Relaxed structures: HfSiO4

A uniaxial stress strained HfSiO4 along [100]. Positive strain is tensile. Indices refer to the conventional cell of the ordered crystal (Ima2). The atoms and the rest of the lattice relaxed, so that the only stress is the imposed one.

HfSiO4 (Ima2), unstable to distortion according to a learned potential, relaxed in PBE (VASP):
{"group": "Ima2", "cell": {"a": 5.587, "b": 10.075, "c": 10.852}, "sites": [["Hf", "4b", 0.25, 0.1186, 0.6614], ["O", "4a", 0, 0, 0.3106], ["O", "4a", 0, 0, 0.7116], ["O", "4b", 0.25, 0.1288, 0.482], ["O", "4b", 0.25, 0.2107, 0.2469], ["Si", "4b", 0.25, 0.0823, 0.3375]]}

HfSiO4 (Ima2), -1% uniaxial strain along [100], relaxed in PBE (VASP):
{"group": "Ima2", "cell": {"a": 5.532, "b": 10.12, "c": 10.866}, "sites": [["Hf", "4b", 0.25, 0.1194, 0.6612], ["O", "4a", 0, 0, 0.3105], ["O", "4a", 0, 0, 0.7113], ["O", "4b", 0.25, 0.1297, 0.482], ["O", "4b", 0.25, 0.2111, 0.2473], ["Si", "4b", 0.25, 0.0832, 0.3377]]}

HfSiO4 (Ima2), -0.5% uniaxial strain along [100], relaxed in PBE (VASP):
{"group": "Ima2", "cell": {"a": 5.56, "b": 10.098, "c": 10.859}, "sites": [["Hf", "4b", 0.25, 0.119, 0.6613], ["O", "4a", 0, 0, 0.3106], ["O", "4a", 0, 0, 0.7114], ["O", "4b", 0.25, 0.1293, 0.482], ["O", "4b", 0.25, 0.2109, 0.2471], ["Si", "4b", 0.25, 0.0827, 0.3376]]}

HfSiO4 (Ima2), +0.5% uniaxial strain along [100], relaxed in PBE (VASP):
{"group": "Ima2", "cell": {"a": 5.616, "b": 10.052, "c": 10.845}, "sites": [["Hf", "4b", 0.25, 0.6183, 0.6615], ["O", "4a", 0, 0, 0.2117], ["O", "4a", 0, 0, 0.8107], ["O", "4b", 0.25, 0.6283, 0.482], ["O", "4b", 0.25, 0.7105, 0.2467], ["Si", "4b", 0.25, 0.5818, 0.3374]]}

HfSiO4 (Ima2), +1% uniaxial strain along [100], relaxed in PBE (VASP):
{"group": "Ima2", "cell": {"a": 5.643, "b": 10.033, "c": 10.829}, "sites": [["Hf", "4b", 0.25, 0.6178, 0.6618], ["O", "4a", 0, 0, 0.2122], ["O", "4a", 0, 0, 0.8104], ["O", "4b", 0.25, 0.6274, 0.4821], ["O", "4b", 0.25, 0.7104, 0.2464], ["Si", "4b", 0.25, 0.5813, 0.3371]]}

HfSiO4 (Ima2), +1% uniaxial strain along [100], other dimensions held, relaxed in PBE (VASP):
{"group": "Ima2", "cell": {"a": 5.643, "b": 10.08, "c": 10.842}, "sites": [["Hf", "4b", 0.25, 0.618, 0.6618], ["O", "4a", 0, 0, 0.211], ["O", "4a", 0, 0, 0.8108], ["O", "4b", 0.25, 0.6276, 0.4822], ["O", "4b", 0.25, 0.7105, 0.2468], ["Si", "4b", 0.25, 0.5815, 0.3373]]}
